Ce4S5O3 (P-43m)

Ce4S5O3 was built from CeO2 (Fm-3m) by replacing 62.5% of the O by S in an ordered pattern.

Method
The geometry is from r2SCAN (VASP, 520 eV cutoff) under symmetry constraints. Values from the hybrid HSE06 (VASP) and PBEsol (VASP) follow a separate relaxation.

Computing times, on virtual CPUs of a shared Intel Xeon server
Method | k-points | One run
r2SCAN (VASP) | 5×5×5 | 5.5 min on 2 CPUs
PBEsol (VASP) | 5×5×5 | 5.4 min on 1 CPU
mTASK (VASP) | 5×5×5 | 5.2 min on 1 CPU
HSE06 (VASP) | 3×3×3 | 6.5 min on 16 CPUs
r2SCANh (VASP) | 3×3×3 | 3.9 min on 12 CPUs
One run is the wall time to compute the 12-atom cell from scratch, at fixed geometry with those k-points, plus any analysis of its bands, orbitals and charges, which differs between methods. Semilocal runs correct the energies, forces and stresses of HSE06 (VASP) for a coarse k-mesh, and a single run's time leaves them out.

A machine-learned potential finds that this structure, once disturbed, distorts and gains at least 299 meV per atom. The formation energy's elemental references include the S8 molecule. The HSE06 k-mesh is coarse, which can put its gap about 0.05 eV off.

Structure
data_Ce4S5O3
_symmetry_space_group_name_H-M 'P-43m'
_symmetry_Int_Tables_number 215
_cell_length_a 6.198
_cell_length_b 6.198
_cell_length_c 6.198
_cell_angle_alpha 90
_cell_angle_beta 90
_cell_angle_gamma 90
loop_
_atom_site_label
_atom_site_fract_x
_atom_site_fract_y
_atom_site_fract_z
S1 0.5 0.5 0.5
S2 0 0 0.5
S3 0 0 0
O1 0 0.5 0.5
Ce1 0.2588 0.2588 0.2588

Stability
At 0 K, PBEsol finds it unstable, with imaginary vibration at the zone centre (down to 149i cm⁻¹).

Properties
Band gap (eV): r2SCAN gives 0.87, HSE06 gives 1.64, PBEsol gives 0.76
Formation energy (eV/atom): r2SCAN gives −2.298, HSE06 gives −2.236, PBEsol gives −2.083
Volume per atom (Å³): r2SCAN gives 19.84, HSE06 gives 19.33, PBEsol gives 19.19
Harmonic-mean hole mass (m_e): r2SCAN gives 0.98, PBEsol gives 0.95

In r2SCAN the gap is indirect; the valence edge is mainly S p and Ce f; the conduction edge is mainly Ce f. Local-orbital WC in the program PySCF disagrees on the band gap, giving 0.35 eV. PBEsol in the program GPAW has no result, as it didn't converge within the allowed steps. LDA in the program GPAW has no result, as it didn't converge within the allowed steps.